Cubic Ru4AlSi3 from first principles

This crystal was derived from RuAl (Pm-3m) by replacing 75% of the Al by Si in an ordered pattern.

Method
The geometry is from PBEsol (VASP, 450 eV cutoff) under symmetry constraints. Single-point runs followed with r2SCAN (VASP). Values from the machine-learned potential PET-OMAD-S follow a separate relaxation.

Computing times, on virtual CPUs of a shared server
Method | k-points | One run
PBEsol (VASP) | 10×10×10 | 55 s on 1 CPU
r2SCAN (VASP) | 10×10×10 | 3.2 min on 1 CPU
PET-OMAD-S | n/a | under 1 s on 1 CPU
One run is the wall time to compute the 8-atom cell from scratch, at fixed geometry with those k-points, plus any analysis of its bands, orbitals and charges, which differs between methods.

The density of states is a broadened average over interpolated bands, and can be 20% or more from the value at the Fermi level itself.

Structure
data_Ru4AlSi3
_symmetry_space_group_name_H-M 'Im-3m'
_symmetry_Int_Tables_number 229
_cell_length_a 5.835
_cell_length_b 5.835
_cell_length_c 5.835
_cell_angle_alpha 90
_cell_angle_beta 90
_cell_angle_gamma 90
loop_
_atom_site_label
_atom_site_fract_x
_atom_site_fract_y
_atom_site_fract_z
Si1 0 0 0.5
Al1 0 0 0
Ru1 0.25 0.25 0.25

Properties
Property | PBEsol | PET-OMAD-S | r2SCAN
Formation energy (eV/atom) | −0.739 | −0.755 | n/a
Volume per atom (Å³) | 12.42 | 12.40 | n/a
Bulk modulus (GPa) | 266 | 237 | n/a
Density of states within 0.4 eV of E_F (states/eV per atom) | 0.25 | n/a | 0.20
Shear modulus (GPa) | 124 | 114 | n/a
Debye temperature from elasticity (K) | 544 | 521 | n/a

It has no band gap in PBEsol.

Stability
At 0 K, PBEsol finds it unstable, with imaginary vibration at the zone centre (down to 48i cm⁻¹).